Al3VO6 (Cm)

Al3VO6 was modelled from Al2O3 (C2/m) by replacing 25% of the Al by V in an ordered pattern.

How was it computed?
We optimised the atoms and lattice with plane-wave r2SCAN in VASP, keeping the symmetry. We then ran the hybrid HSE06 (VASP) on the result. For comparison we relaxed it with PBEsol (VASP).

Computing times, on virtual CPUs of a shared Intel Xeon server
Method | k-points | One run
r2SCAN (VASP) | 11×6×11 | 5.4 min on 12 CPUs
PBEsol (VASP) | 11×6×11 | 2.6 min on 6 CPUs
HSE06 (VASP) | 6×4×6 | 54 min on 16 CPUs
One run is the wall time to compute the 10-atom cell from scratch, at fixed geometry with those k-points, plus any analysis of its bands, orbitals and charges, which differs between methods.

The cell's proportions changed by 24% as it relaxed. Bulk Al3VO6 was computed with parallel spins. At its relaxed geometry under PBEsol, one antiparallel start ends about 70 meV per magnetic atom higher, and no other order was tried.

Where are the atoms?
data_Al3VO6
_symmetry_space_group_name_H-M 'Cm'
_symmetry_Int_Tables_number 8
_cell_length_a 10.734
_cell_length_b 2.876
_cell_length_c 6.198
_cell_angle_alpha 90
_cell_angle_beta 105.58
_cell_angle_gamma 90
loop_
_atom_site_label
_atom_site_fract_x
_atom_site_fract_y
_atom_site_fract_z
O1 0.7982 0 0.3511
O2 0.1974 0 0.6357
O3 0.8397 0 0.9741
O4 0.1587 0 0.0364
O5 0.5237 0 0.2852
O6 0.485 0 0.7131
V1 0.8678 0 0.6761
Al1 0.1269 0 0.3195
Al2 0.6544 0 0.8378
Al3 0.3484 0 0.1711

What does the calculation predict?
Band gap (eV): r2SCAN gives 0.32, HSE06 gives 2.69, PBEsol gives 0.00
Formation energy (eV/atom): r2SCAN gives −3.114, PBEsol gives −2.857
Spin moment per atom (μB): r2SCAN gives 0.20, HSE06 gives 0.20, PBEsol gives 0.20
Volume per atom (Å³): r2SCAN gives 9.22, PBEsol gives 9.18

In r2SCAN the valence edge is mainly V d; the conduction edge is mainly V d. PBEsol+DMFT in the program w2dynamics has no result, as its Monte Carlo chains stayed in different states.

What is known of its stability?
At 0 K, the machine-learned potential SevenNet-0 finds it unstable against strain.